Relaxed structures: In3Ga2BAs6

In In3Ga2BAs6, every As atom was replaced by N, P or Sb. Each began in the structure of In3Ga2BAs6, and the atoms and the lattice relaxed within its symmetry.

In3Ga2BAs6 (P3m1), unstable to distortion according to a learned potential, relaxed in PBEsol (VASP):
{"group": "P3m1", "cell": {"a": 4.059, "c": 20.12}, "sites": [["As", "1a", 0, 0, 0.2051], ["As", "1a", 0, 0, 0.7302], ["As", "1b", "1/3", "2/3", 0.3668], ["As", "1b", "1/3", "2/3", 0.8619], ["As", "1c", "2/3", "1/3", 0.0445], ["As", "1c", "2/3", "1/3", 0.5491], ["B", "1a", 0, 0, 0.8322], ["Ga", "1a", 0, 0, 0.3268], ["Ga", "1c", "2/3", "1/3", 0.1654], ["In", "1b", "1/3", "2/3", 0.4971], ["In", "1b", "1/3", "2/3", 0.9926], ["In", "1c", "2/3", "1/3", 0.6783]]}

In3Ga2BAs6 (P3m1), unstable to distortion according to a learned potential, relaxed in SG4 (VASP):
{"group": "P3m1", "cell": {"a": 4.048, "c": 20.112}, "sites": [["As", "1a", 0, 0, 0.2051], ["As", "1a", 0, 0, 0.7307], ["As", "1b", "1/3", "2/3", 0.3666], ["As", "1b", "1/3", "2/3", 0.8617], ["As", "1c", "2/3", "1/3", 0.0448], ["As", "1c", "2/3", "1/3", 0.5493], ["B", "1a", 0, 0, 0.8324], ["Ga", "1a", 0, 0, 0.3267], ["Ga", "1c", "2/3", "1/3", 0.1655], ["In", "1b", "1/3", "2/3", 0.4967], ["In", "1b", "1/3", "2/3", 0.9923], ["In", "1c", "2/3", "1/3", 0.6783]]}

In3Ga2BN6 (P3m1), unstable to distortion according to a learned potential, relaxed in r2SCAN (VASP):
{"group": "P3m1", "cell": {"a": 3.286, "c": 16.206}, "sites": [["B", "1a", 0, 0, 0.8271], ["Ga", "1a", 0, 0, 0.3234], ["Ga", "1c", "2/3", "1/3", 0.1643], ["In", "1b", "1/3", "2/3", 0.4962], ["In", "1b", "1/3", "2/3", 0.9915], ["In", "1c", "2/3", "1/3", 0.6832], ["N", "1a", 0, 0, 0.2048], ["N", "1a", 0, 0, 0.737], ["N", "1b", "1/3", "2/3", 0.3637], ["N", "1b", "1/3", "2/3", 0.8589], ["N", "1c", "2/3", "1/3", 0.0473], ["N", "1c", "2/3", "1/3", 0.5528]]}

In3Ga2BN6 (P3m1), unstable to distortion according to a learned potential, relaxed in PBEsol (VASP):
{"group": "P3m1", "cell": {"a": 3.271, "c": 16.192}, "sites": [["B", "1a", 0, 0, 0.8278], ["Ga", "1a", 0, 0, 0.3235], ["Ga", "1c", "2/3", "1/3", 0.1645], ["In", "1b", "1/3", "2/3", 0.4958], ["In", "1b", "1/3", "2/3", 0.9911], ["In", "1c", "2/3", "1/3", 0.6827], ["N", "1a", 0, 0, 0.2048], ["N", "1a", 0, 0, 0.7373], ["N", "1b", "1/3", "2/3", 0.3636], ["N", "1b", "1/3", "2/3", 0.8586], ["N", "1c", "2/3", "1/3", 0.0475], ["N", "1c", "2/3", "1/3", 0.5527]]}

In3Ga2BN6 (P3m1), unstable to distortion according to a learned potential, relaxed in SG4 (VASP):
{"group": "P3m1", "cell": {"a": 3.265, "c": 16.184}, "sites": [["B", "1a", 0, 0, 0.8279], ["Ga", "1a", 0, 0, 0.3234], ["Ga", "1c", "2/3", "1/3", 0.1645], ["In", "1b", "1/3", "2/3", 0.4956], ["In", "1b", "1/3", "2/3", 0.9909], ["In", "1c", "2/3", "1/3", 0.6828], ["N", "1a", 0, 0, 0.2048], ["N", "1a", 0, 0, 0.7376], ["N", "1b", "1/3", "2/3", 0.3634], ["N", "1b", "1/3", "2/3", 0.8585], ["N", "1c", "2/3", "1/3", 0.0477], ["N", "1c", "2/3", "1/3", 0.5529]]}

In3Ga2BP6 (P3m1), unstable to distortion according to a learned potential, relaxed in PBEsol (VASP):
{"group": "P3m1", "cell": {"a": 3.901, "c": 19.362}, "sites": [["B", "1a", 0, 0, 0.8317], ["Ga", "1a", 0, 0, 0.3264], ["Ga", "1c", "2/3", "1/3", 0.1654], ["In", "1b", "1/3", "2/3", 0.4968], ["In", "1b", "1/3", "2/3", 0.9921], ["In", "1c", "2/3", "1/3", 0.679], ["P", "1a", 0, 0, 0.205], ["P", "1a", 0, 0, 0.7316], ["P", "1b", "1/3", "2/3", 0.3663], ["P", "1b", "1/3", "2/3", 0.8613], ["P", "1c", "2/3", "1/3", 0.0449], ["P", "1c", "2/3", "1/3", 0.5496]]}

In3Ga2BP6 (P3m1), unstable to distortion according to a learned potential, relaxed in SG4 (VASP):
{"group": "P3m1", "cell": {"a": 3.888, "c": 19.347}, "sites": [["B", "1a", 0, 0, 0.832], ["Ga", "1a", 0, 0, 0.3262], ["Ga", "1c", "2/3", "1/3", 0.1654], ["In", "1b", "1/3", "2/3", 0.4965], ["In", "1b", "1/3", "2/3", 0.9918], ["In", "1c", "2/3", "1/3", 0.6791], ["P", "1a", 0, 0, 0.205], ["P", "1a", 0, 0, 0.7321], ["P", "1b", "1/3", "2/3", 0.3661], ["P", "1b", "1/3", "2/3", 0.8611], ["P", "1c", "2/3", "1/3", 0.0451], ["P", "1c", "2/3", "1/3", 0.5499]]}

In3Ga2BSb6 (P3m1), relaxed in PBEsol (VASP):
{"group": "P3m1", "cell": {"a": 4.367, "c": 21.645}, "sites": [["B", "1a", 0, 0, 0.8333], ["Ga", "1a", 0, 0, 0.3278], ["Ga", "1c", "2/3", "1/3", 0.1656], ["In", "1b", "1/3", "2/3", 0.4972], ["In", "1b", "1/3", "2/3", 0.9926], ["In", "1c", "2/3", "1/3", 0.6772], ["Sb", "1a", 0, 0, 0.2055], ["Sb", "1a", 0, 0, 0.7284], ["Sb", "1b", "1/3", "2/3", 0.3676], ["Sb", "1b", "1/3", "2/3", 0.8627], ["Sb", "1c", "2/3", "1/3", 0.0438], ["Sb", "1c", "2/3", "1/3", 0.5485]]}

In3Ga2BSb6 (P3m1), relaxed in SG4 (VASP):
{"group": "P3m1", "cell": {"a": 4.354, "c": 21.635}, "sites": [["B", "1a", 0, 0, 0.8336], ["Ga", "1a", 0, 0, 0.3276], ["Ga", "1c", "2/3", "1/3", 0.1656], ["In", "1b", "1/3", "2/3", 0.4969], ["In", "1b", "1/3", "2/3", 0.9923], ["In", "1c", "2/3", "1/3", 0.6773], ["Sb", "1a", 0, 0, 0.2055], ["Sb", "1a", 0, 0, 0.7289], ["Sb", "1b", "1/3", "2/3", 0.3674], ["Sb", "1b", "1/3", "2/3", 0.8625], ["Sb", "1c", "2/3", "1/3", 0.044], ["Sb", "1c", "2/3", "1/3", 0.5486]]}

In3Ga2BP6 (P3m1), held on the lattice of In3Ga2BAs6, relaxed in r2SCAN (VASP):
{"group": "P3m1", "cell": {"a": 4.076, "c": 20.151}, "sites": [["B", "1a", 0, 0, 0.8283], ["Ga", "1a", 0, 0, 0.3264], ["Ga", "1c", "2/3", "1/3", 0.165], ["In", "1b", "1/3", "2/3", 0.4985], ["In", "1b", "1/3", "2/3", 0.9939], ["In", "1c", "2/3", "1/3", 0.68], ["P", "1a", 0, 0, 0.2052], ["P", "1a", 0, 0, 0.7303], ["P", "1b", "1/3", "2/3", 0.3669], ["P", "1b", "1/3", "2/3", 0.862], ["P", "1c", "2/3", "1/3", 0.0443], ["P", "1c", "2/3", "1/3", 0.5493]]}

In3Ga2BP6 (P3m1), held on the lattice of In3Ga2BAs6, relaxed in PBEsol (VASP):
{"group": "P3m1", "cell": {"a": 4.059, "c": 20.12}, "sites": [["B", "1a", 0, 0, 0.8291], ["Ga", "1a", 0, 0, 0.3266], ["Ga", "1c", "2/3", "1/3", 0.1647], ["In", "1b", "1/3", "2/3", 0.4986], ["In", "1b", "1/3", "2/3", 0.9929], ["In", "1c", "2/3", "1/3", 0.6802], ["P", "1a", 0, 0, 0.205], ["P", "1a", 0, 0, 0.731], ["P", "1b", "1/3", "2/3", 0.3671], ["P", "1b", "1/3", "2/3", 0.8613], ["P", "1c", "2/3", "1/3", 0.0439], ["P", "1c", "2/3", "1/3", 0.5497]]}

In3Ga2BP6 (P3m1), held on the lattice of In3Ga2BAs6, relaxed in SG4 (VASP):
{"group": "P3m1", "cell": {"a": 4.047, "c": 20.113}, "sites": [["B", "1a", 0, 0, 0.8293], ["Ga", "1a", 0, 0, 0.3264], ["Ga", "1c", "2/3", "1/3", 0.1647], ["In", "1b", "1/3", "2/3", 0.4984], ["In", "1b", "1/3", "2/3", 0.9926], ["In", "1c", "2/3", "1/3", 0.6803], ["P", "1a", 0, 0, 0.205], ["P", "1a", 0, 0, 0.7314], ["P", "1b", "1/3", "2/3", 0.367], ["P", "1b", "1/3", "2/3", 0.861], ["P", "1c", "2/3", "1/3", 0.044], ["P", "1c", "2/3", "1/3", 0.5499]]}
